CsKAg2O2 (Immm)

This crystal was built from CsAgO (I4/mmm) by replacing 50% of the Cs by K in an ordered pattern.

PBEsol: plane-wave DFT (GPAW), gave the structure
HSE06: hybrid DFT (VASP), at the PBEsol geometry
MACE-MPA-0: machine-learned potential, relaxed for itself
mBJ: DFT with a model potential (VASP), at the PBEsol geometry

Computing times, on virtual CPUs of a shared server
Method | k-points | One run
PBEsol (GPAW) | 5×5×5 | 5.8 min on 8 CPUs
mBJ (VASP) | 5×5×5 | not given
HSE06 (VASP) | 3×3×3 | not given
MACE-MPA-0 | n/a | under 1 s on 1 CPU
One run is the wall time to compute the 12-atom cell from scratch, at fixed geometry with those k-points, plus any analysis of its bands, orbitals and charges, which differs between methods.

Property | Method and value
Band gap (eV) | PBEsol gives 1.53, HSE06 gives 2.93, mBJ gives 2.62
Formation energy (eV/atom) | PBEsol gives −0.772, MACE-MPA-0 gives −0.871
Volume per atom (Å³) | PBEsol gives 24.22, MACE-MPA-0 gives 26.08
Bulk modulus (GPa) | MACE-MPA-0 gives 24
Harmonic-mean electron mass (m_e) | mBJ gives 0.606
Harmonic-mean hole mass (m_e) | mBJ gives 1.77

In PBEsol the gap is nearly direct; the valence edge is mainly O p and Ag d.

At 0 K, local-orbital LDA in the program CP2K finds no imaginary vibration at the zone centre. Its PBEsol energy of mixing from CsAgO and KAgO in the I4/mmm structure is +19 meV/atom.

data_CsKAg2O2
_symmetry_space_group_name_H-M 'Immm'
_symmetry_Int_Tables_number 71
_cell_length_a 5.919
_cell_length_b 9.701
_cell_length_c 10.123
_cell_angle_alpha 90
_cell_angle_beta 90
_cell_angle_gamma 90
loop_
_atom_site_label
_atom_site_fract_x
_atom_site_fract_y
_atom_site_fract_z
O1 0 0 0.2844
O2 0 0.2972 0
Ag1 0 0.1481 0.1427
K1 0 0.5 0.1763
Cs1 0 0.2005 0.5

Cs has 4 O at 2.92 to 2.96 Å; K has 4 O at 2.66 to 2.99 Å.